Relaxed structures: NaNCO

In NaNCO, one Na atom in 8 was replaced by Li or Hg. All runs used one cell of 32 atoms, in which the atoms and the lattice relaxed.

NaNCO (R3m), relaxed in LDA (Quantum ESPRESSO):
{"group": "R3m", "cell": {"a": 3.471, "c": 14.961}, "sites": [["C", "3a", 0, 0, 0.0013], ["N", "3a", 0, 0, 0.9221], ["Na", "3a", 0, 0, 0.504], ["O", "3a", 0, 0, 0.0826]]}

Li substituting for Na in NaNCO (R3m), 1 in 8, relaxed in LDA (Quantum ESPRESSO):
{"group": "R3m", "cell": {"a": 6.863, "c": 29.696}, "sites": [["C", "3a", 0, 0, 0.0009], ["C", "3a", 0, 0, 0.5006], ["C", "9b", 0.0107, 0.5054, 0.9989], ["C", "9b", 0.1721, 0.3442, 0.8354], ["Li", "3a", 0, 0, 0.2558], ["N", "3a", 0, 0, 0.4607], ["N", "3a", 0, 0, 0.961], ["N", "9b", 0.0233, 0.5117, 0.959], ["N", "9b", 0.167, 0.3341, 0.7955], ["Na", "3a", 0, 0, 0.7523], ["Na", "9b", 0.0006, 0.5003, 0.7521], ["Na", "9b", 0.1668, 0.3337, 0.5849], ["O", "3a", 0, 0, 0.0419], ["O", "3a", 0, 0, 0.5415], ["O", "9b", 0.1668, 0.3337, 0.3731], ["O", "9b", 0.1764, 0.3528, 0.8763]]}

Hg substituting for Na in NaNCO (R3m), 1 in 8, spin-polarized, relaxed in LDA (Quantum ESPRESSO):
{"group": "R3m", "cell": {"a": 7.045, "c": 30.149}, "sites": [["C", "3a", 0, 0, 0.0007], ["C", "3a", 0, 0, 0.5003], ["C", "9b", 0.0205, 0.5102, 0.4987], ["C", "9b", 0.1738, 0.3476, 0.3354], ["Hg", "3a", 0, 0, 0.2583], ["N", "3a", 0, 0, 0.4609], ["N", "3a", 0, 0, 0.9614], ["N", "9b", 0.1669, 0.3337, 0.7929], ["N", "9b", 0.1779, 0.3557, 0.2959], ["Na", "3a", 0, 0, 0.7529], ["Na", "9b", 0.0018, 0.5009, 0.7531], ["Na", "9b", 0.1679, 0.3359, 0.5843], ["O", "3a", 0, 0, 0.0411], ["O", "3a", 0, 0, 0.5407], ["O", "9b", 0.0413, 0.5207, 0.5387], ["O", "9b", 0.1682, 0.3364, 0.3755]]}
